Relaxed structures: NiSi3P4

A uniaxial stress strained NiSi3P4 along [110]. Positive strain is tensile. The atoms and the rest of the lattice relaxed, so that the only stress is the imposed one.

NiSi3P4 (I-42m), +1.5% uniaxial strain along [110], relaxed in LDA (VASP):
{"group": "Fmm2", "cell": {"a": 7.264, "b": 7.378, "c": 10.239}, "sites": [["Ni", "4a", 0, 0, 0.9991], ["P", "8c", 0, 0.2402, 0.8827], ["P", "8d", 0.2405, 0, 0.1185], ["Si", "4a", 0, 0, 0.4992], ["Si", "8b", 0.25, 0.25, 0.2496]]}

NiSi3P4 (I-42m), +3% uniaxial strain along [110], relaxed in LDA (VASP):
{"group": "Fmm2", "cell": {"a": 7.259, "b": 7.488, "c": 10.166}, "sites": [["Ni", "4a", 0, 0, 0.9982], ["P", "8c", 0, 0.24, 0.8835], ["P", "8d", 0.2408, 0, 0.119], ["Si", "4a", 0, 0, 0.4985], ["Si", "8b", 0.25, 0.25, 0.2492]]}

NiSi3P4 (I-42m), +4.5% uniaxial strain along [110], relaxed in LDA (VASP):
{"group": "Fmm2", "cell": {"a": 7.253, "b": 7.597, "c": 10.087}, "sites": [["Ni", "4a", 0, 0, 0.9974], ["P", "8c", 0, 0.2398, 0.8843], ["P", "8d", 0.241, 0, 0.1196], ["Si", "4a", 0, 0, 0.4977], ["Si", "8b", 0.25, 0.25, 0.2486]]}

NiSi3P4 (I-42m), +4.5% uniaxial strain along [110], other dimensions held, relaxed in LDA (VASP):
{"group": "Fmm2", "cell": {"a": 7.269, "b": 7.597, "c": 10.311}, "sites": [["Ni", "4a", 0, 0, 0.9974], ["P", "8c", 0, 0.2396, 0.884], ["P", "8d", 0.2404, 0, 0.1192], ["Si", "4a", 0, 0, 0.4982], ["Si", "8b", 0.25, 0.25, 0.249]]}
